Relaxed structures: Ge3N4

One point defect at a time was put into Ge3N4: N vacancy; Ge interstitial; Cu interstitial. The perfect cell has 28 atoms. Its lattice was held, and the atoms relaxed.

A neutral Ge interstitial in Ge3N4 (I-43d), 28-atom cell, relaxed in PBE (VASP):
29
Lattice="0 6.8736 0 6.8736 0 0 0 0 -6.8736" pbc="T T T"
N 0.22 0.185 -6.806
Ge 5.466 4.313 -6.758
N 0.123 3.268 -6.684
Ge 2.622 4.233 -6.697
N 4.087 3.276 -6.282
Ge 3.549 1.597 -5.901
N 4.98 5.473 -5.406
Ge 6.123 6.872 -5.239
N 1.948 1.677 -4.953
N 1.903 4.707 -4.999
N 5.054 1.39 -4.902
Ge 0.881 3.186 -4.936
Ge 3.565 5.049 -4.196
N 6.499 3.568 -3.687
N 0.131 6.68 -3.697
Ge 1.758 0.621 -3.457
Ge 5.113 2.436 -3.402
N 3.397 6.642 -3.253
N 3.675 3.518 -3.187
Ge 6.69 5.138 -2.766
N 1.384 1.854 -2.142
N 1.434 5.135 -2.045
Ge 2.322 3.423 -1.943
N 5.346 1.554 -1.819
Ge 4.393 6.865 -1.698
N 5.33 5.27 -1.499
Ge 0.038 1.736 -0.901
Ge 1.752 6.203 -0.489
N 3.198 0.484 -0.419

A neutral Cu interstitial in Ge3N4 (I-43d), 28-atom cell, relaxed in PBE (VASP):
{"group": "R3", "cell": {"a": 9.721, "c": 11.905}, "sites": [["Cu", "3a", 0, 0, 0.411], ["Ge", "9b", 0.1581, 0.4481, 0.2166], ["Ge", "9b", 0.1591, 0.7137, 0.9566], ["Ge", "9b", 0.1706, 0.4595, 0.7121], ["Ge", "9b", 0.1713, 0.7122, 0.4614], ["N", "3a", 0, 0, 0.0265], ["N", "3a", 0, 0, 0.2566], ["N", "3a", 0, 0, 0.5621], ["N", "3a", 0, 0, 0.7843], ["N", "9b", 0.1474, 0.8055, 0.8256], ["N", "9b", 0.148, 0.803, 0.3305], ["N", "9b", 0.1483, 0.3441, 0.0797], ["N", "9b", 0.1519, 0.3509, 0.5796]]}
